Monoclinic NbVP8 from first principles

This crystal was derived from VP4 (C2/c) by replacing 50% of the V by Nb in an ordered pattern.

Method
We optimised the atoms and lattice with plane-wave r2SCAN in VASP, keeping the symmetry. For comparison we relaxed it with the machine-learned potential PET-OMAD-S.

Computing times, on virtual CPUs of a shared AMD EPYC server
Method | k-points | One run
r2SCAN (VASP) | 8×8×6 | not given
r2SCAN (GPAW) | 8×8×6 | 5.7 min on 8 CPUs
mBEEF (VASP) | 8×8×6 | not given
PET-OMAD-S | n/a | under 1 s on 1 CPU
PBEsol+DMFT (w2dynamics) | 8×6×8 | not given
One run is the wall time to compute the 10-atom cell from scratch, at fixed geometry with those k-points, plus any analysis of its bands, orbitals and charges, which differs between methods. DMFT's k-points and times are for primitive cells, which can have fewer atoms, and one run covers its bands and all the iterations of its loop.

The formation energy's elemental references include orthorhombic P. The density of states is a broadened average over interpolated bands, and can be 20% or more from the value at the Fermi level itself.

Properties
Property | Method and value
Formation energy (eV/atom) | r2SCAN gives −0.398, PET-OMAD-S gives −0.420
Volume per atom (Å³) | r2SCAN gives 16.56, PET-OMAD-S gives 16.19
Bulk modulus (GPa) | PET-OMAD-S gives 122
Density of states within 0.4 eV of E_F (states/eV per atom) | r2SCAN gives 0.43

It has no band gap in r2SCAN, and the states at the Fermi level are mainly V d and Nb d. The hybrid HSE06 in the program VASP has no result, as it failed a test of convergence. Dynamical mean-field theory (PBEsol+DMFT in w2dynamics; U = 3 eV and J = 0.48 eV on Nb d; U = 4.9 eV and J = 0.64 eV on V d; a static U of 2 eV on P p) describes the paramagnet at 600 K. Such results depend on U and J, and some true Mott insulators stay metals. The paramagnet is a Fermi liquid. It has a mass enhancement of 1.4 and no large unscreened d moment.

Stability
At 0 K, PET-OMAD-S finds no imaginary vibration in a supercell of 80 atoms. Its r2SCAN energy of mixing from VP4 and NbP4 in the C2/c structure is +16 meV/atom.

Structure
The crystal is monoclinic (C2). Its primitive cell in POSCAR format:
NbVP8
1.0
5.612 0.9358 2.4942
-5.612 0.9358 2.4942
0 -5.9258 -0.0241
P Nb V
8 1 1
Direct
0.8134 0.6257 0.8268
0.1878 0.3684 0.1892
0.3743 0.1866 0.6732
0.6316 0.8122 0.3108
0.9483 0.5021 0.3107
0.0518 0.5078 0.6878
0.4979 0.0517 0.1893
0.4922 0.9482 0.8122
0.9388 0.0612 0.75
0.0641 0.9359 0.25